Cubic Lu4Pd3PtBi4 from first principles

This crystal was modelled from GdPdBi (F-43m) by replacing 25% of the Pd by Pt in an ordered pattern, then replacing Gd by Lu.

Method
We optimised the atoms and lattice with plane-wave PBEsol in our DFT code, keeping the symmetry. For comparison we relaxed it with the hybrid HSE06 (our DFT code), the machine-learned potential PET-OMat-S and r2SCAN (our DFT code).

Computing times, on virtual CPUs of a shared Intel Xeon server
Method | k-points | One run
PBEsol (our DFT code) | 5×5×5 | 77 s on 1 CPU
r2SCAN (our DFT code) | 5×5×5 | 82 s on 1 CPU
TASK (VASP) | 5×5×5 | not given
HSE06 (our DFT code) | 5×5×5 | 2.3 min on 8 CPUs
PET-OMat-S | n/a | under 1 s on 1 CPU
One run is the wall time to compute the 12-atom cell from scratch, at fixed geometry with those k-points, plus any analysis of its bands, orbitals and charges, which differs between methods.

Properties
Formation energy (eV/atom): PBEsol gives −0.909, HSE06 gives −1.128, PET-OMat-S gives −0.890, r2SCAN gives −1.001
Volume per atom (Å³): PBEsol gives 23.56, HSE06 gives 24.14, PET-OMat-S gives 24.62, r2SCAN gives 24.07
Bulk modulus (GPa): PBEsol gives 95, HSE06 gives 91, PET-OMat-S gives 83, r2SCAN gives 93
Shear modulus (GPa): PBEsol gives 42, HSE06 gives 44, PET-OMat-S gives 40, r2SCAN gives 42
Debye temperature from elasticity (K): PBEsol gives 217, HSE06 gives 222, PET-OMat-S gives 212, r2SCAN gives 219
Highest TO phonon at Γ (cm⁻¹): PBEsol gives 152, HSE06 gives 148, PET-OMat-S gives 140, r2SCAN gives 148

It has no band gap in PBEsol. It has none in HSE06 either.

Stability
At 0 K, PBEsol finds no imaginary vibration at the zone centre.

Structure
Cubic, P-43m (No. 215), with a = 6.564 Å
Pt 1b (1/2, 1/2, 1/2)
Pd 3d (0, 0, 1/2)
Lu 4e (0.252, 0.252, 0.252)
Bi 4e (0.248, 0.248, 0.752)